Relaxed structures: PbSn2O3

A uniaxial stress strained PbSn2O3 along [001]. Positive strain is tensile. Indices refer to the conventional cell of the ordered crystal (P4/nmm). The atoms and the rest of the lattice relaxed, so that the only stress is the imposed one.

PbSn2O3 (P4/nmm), relaxed in LDA (CP2K):
{"group": "P4/nmm", "origin": 2, "cell": {"a": 3.822, "c": 14.341}, "sites": [["O", "2a", 0.25, 0.75, 0], ["O", "4f", 0.25, 0.75, 0.3243], ["Pb", "2c", 0.25, 0.25, 0.4082], ["Sn", "2c", 0.25, 0.25, 0.0787], ["Sn", "2c", 0.25, 0.25, 0.7541]]}

PbSn2O3 (P4/nmm), -1.5% uniaxial strain along [001], relaxed in rev-vdW-DF2 (VASP):
{"group": "P4/nmm", "origin": 2, "cell": {"a": 3.905, "c": 14.647}, "sites": [["O", "2a", 0.25, 0.75, 0], ["O", "4f", 0.25, 0.75, 0.3231], ["Pb", "2c", 0.25, 0.25, 0.4079], ["Sn", "2c", 0.25, 0.25, 0.0776], ["Sn", "2c", 0.25, 0.25, 0.7542]]}

PbSn2O3 (P4/nmm), -1.5% uniaxial strain along [001], relaxed in LDA (CP2K):
{"group": "P4/nmm", "origin": 2, "cell": {"a": 3.828, "c": 14.128}, "sites": [["O", "2a", 0.25, 0.75, 0], ["O", "4f", 0.25, 0.75, 0.3246], ["Pb", "2c", 0.25, 0.25, 0.4095], ["Sn", "2c", 0.25, 0.25, 0.0795], ["Sn", "2c", 0.25, 0.25, 0.7546]]}

PbSn2O3 (P4/nmm), -0.75% uniaxial strain along [001], relaxed in rev-vdW-DF2 (VASP):
{"group": "P4/nmm", "origin": 2, "cell": {"a": 3.902, "c": 14.758}, "sites": [["O", "2a", 0.25, 0.75, 0], ["O", "4f", 0.25, 0.75, 0.3227], ["Pb", "2c", 0.25, 0.25, 0.4071], ["Sn", "2c", 0.25, 0.25, 0.0772], ["Sn", "2c", 0.25, 0.25, 0.7542]]}

PbSn2O3 (P4/nmm), -0.75% uniaxial strain along [001], relaxed in LDA (CP2K):
{"group": "P4/nmm", "origin": 2, "cell": {"a": 3.825, "c": 14.235}, "sites": [["O", "2a", 0.25, 0.75, 0], ["O", "4f", 0.25, 0.75, 0.3249], ["Pb", "2c", 0.25, 0.25, 0.4093], ["Sn", "2c", 0.25, 0.25, 0.0791], ["Sn", "2c", 0.25, 0.25, 0.7539]]}

PbSn2O3 (P4/nmm), +0.75% uniaxial strain along [001], relaxed in rev-vdW-DF2 (VASP):
{"group": "P4/nmm", "origin": 2, "cell": {"a": 3.896, "c": 14.981}, "sites": [["O", "2a", 0.25, 0.75, 0], ["O", "4f", 0.25, 0.75, 0.3221], ["Pb", "2c", 0.25, 0.25, 0.4054], ["Sn", "2c", 0.25, 0.25, 0.0764], ["Sn", "2c", 0.25, 0.25, 0.754]]}

PbSn2O3 (P4/nmm), +0.75% uniaxial strain along [001], relaxed in LDA (CP2K):
{"group": "P4/nmm", "origin": 2, "cell": {"a": 3.819, "c": 14.451}, "sites": [["O", "2a", 0.25, 0.75, 0], ["O", "4f", 0.25, 0.75, 0.3235], ["Pb", "2c", 0.25, 0.25, 0.4069], ["Sn", "2c", 0.25, 0.25, 0.0782], ["Sn", "2c", 0.25, 0.25, 0.7545]]}

PbSn2O3 (P4/nmm), +1.5% uniaxial strain along [001], relaxed in rev-vdW-DF2 (VASP):
{"group": "P4/nmm", "origin": 2, "cell": {"a": 3.894, "c": 15.093}, "sites": [["O", "2a", 0.25, 0.75, 0], ["O", "4f", 0.25, 0.75, 0.3216], ["Pb", "2c", 0.25, 0.25, 0.4045], ["Sn", "2c", 0.25, 0.25, 0.0759], ["Sn", "2c", 0.25, 0.25, 0.7539]]}

PbSn2O3 (P4/nmm), +1.5% uniaxial strain along [001], relaxed in LDA (CP2K):
{"group": "P4/nmm", "origin": 2, "cell": {"a": 3.817, "c": 14.558}, "sites": [["O", "2a", 0.25, 0.75, 0], ["O", "4f", 0.25, 0.75, 0.3227], ["Pb", "2c", 0.25, 0.25, 0.4058], ["Sn", "2c", 0.25, 0.25, 0.0778], ["Sn", "2c", 0.25, 0.25, 0.7547]]}

PbSn2O3 (P4/nmm), +1.5% uniaxial strain along [001], other dimensions held, relaxed in rev-vdW-DF2 (VASP):
{"group": "P4/nmm", "origin": 2, "cell": {"a": 3.898, "c": 15.093}, "sites": [["O", "2a", 0.25, 0.75, 0], ["O", "4f", 0.25, 0.75, 0.3216], ["Pb", "2c", 0.25, 0.25, 0.4044], ["Sn", "2c", 0.25, 0.25, 0.0758], ["Sn", "2c", 0.25, 0.25, 0.7539]]}

PbSn2O3 (P4/nmm), +1.5% uniaxial strain along [001], other dimensions held, relaxed in LDA (CP2K):
{"group": "P4/nmm", "origin": 2, "cell": {"a": 3.822, "c": 14.558}, "sites": [["O", "2a", 0.25, 0.75, 0], ["O", "4f", 0.25, 0.75, 0.3229], ["Pb", "2c", 0.25, 0.25, 0.4058], ["Sn", "2c", 0.25, 0.25, 0.0777], ["Sn", "2c", 0.25, 0.25, 0.7545]]}
